Relaxed structures: Cd4S3Se

In Cd4S3Se, one Se atom in 4 was replaced by P or As. All runs used one cell of 32 atoms, in which the atoms and the lattice relaxed.

As substituting for Se in Cd4S3Se (Amm2), 1 in 4, spin-polarized, relaxed in PBE (VASP):
{"group": "Imm2", "cell": {"a": 8.461, "b": 16.827, "c": 12.129}, "sites": [["As", "2b", 0, 0.5, 0.6277], ["Cd", "4c", 0.244, 0.5, 0.252], ["Cd", "4c", 0.2482, 0, 0.2538], ["Cd", "4d", 0, 0.1241, 0.0008], ["Cd", "4d", 0, 0.127, 0.4953], ["Cd", "4d", 0, 0.3745, 0.0013], ["Cd", "4d", 0, 0.3805, 0.4886], ["Cd", "8e", 0.2439, 0.2486, 0.2524], ["S", "2a", 0, 0, 0.1268], ["S", "2b", 0, 0.5, 0.125], ["S", "4d", 0, 0.2492, 0.1252], ["S", "8e", 0.2463, 0.1255, 0.873], ["S", "8e", 0.2496, 0.3746, 0.8776], ["Se", "2a", 0, 0, 0.625], ["Se", "4d", 0, 0.2545, 0.6247]]}
